Orthorhombic TiRuNb2O8 from first principles

This crystal was modelled from TiNbO4 (I-4m2; itself made from TiO2 by substitution) by replacing 50% of the Ti by Ru in an ordered pattern.

The DFT code relaxed the cell in PBEsol, with the DFT code's soft PAW datasets, plane waves to 420 eV, Gaussian smearing of 0.1 eV. A copy was also relaxed with the machine-learned potential MACE-MPA-0.

Computing times, on virtual CPUs of a shared Intel Xeon (Granite Rapids) server
Method | k-points | One run
PBEsol | 7×7×6 | 2.6 min on 1 CPU
r2SCAN | 7×7×6 | 96 s on 1 CPU
HSE03 | 4×4×4 | 2.2 min on 4 CPUs
MACE-MPA-0 | n/a | under 1 s on 1 CPU
One run is the wall time to compute the 12-atom cell from scratch, at fixed geometry with those k-points, plus any analysis of its bands, orbitals and charges, which differs between methods.

A machine-learned potential finds that this structure, once disturbed, distorts and gains at least 44 meV per atom. The density of states is a broadened average over interpolated bands, and can be 20% or more from the value at the Fermi level itself. The orbitals' densities at the program's own Fermi level add up to more than the PBEsol density of states. Two such values in three are over 10% too low, and some by half.

The crystal is orthorhombic (C222). Its primitive cell in fractional coordinates:
a, b, c = 5.168, 5.168, 5.644 Å; α, β, γ = 90°, 90°, 65.78°
O 0.7585 0.2585 0.25
O 0.2732 0.7732 0.75
O 0.7642 0.7758 0.9895
O 0.2758 0.2642 0.5105
O 0.2415 0.7415 0.25
O 0.7268 0.2268 0.75
O 0.7242 0.7358 0.5105
O 0.2358 0.2242 0.9895
Ru 0 0.5 0.25
Ti 0.5 0 0.75
Nb 0 0 0.0095
Nb 0.5 0.5 0.4905

At 0 K, PBEsol finds it unstable, with imaginary vibration at the zone centre (down to 132i cm⁻¹).

Formation energy (eV/atom): PBEsol gives −2.366, MACE-MPA-0 gives −2.392
Volume per atom (Å³): PBEsol gives 11.45, MACE-MPA-0 gives 12.56
Density of states within 0.4 eV of E_F (states/eV per atom): PBEsol gives 0.13

It has no band gap in PBEsol, and the states at the Fermi level are mainly Ru d and Nb d.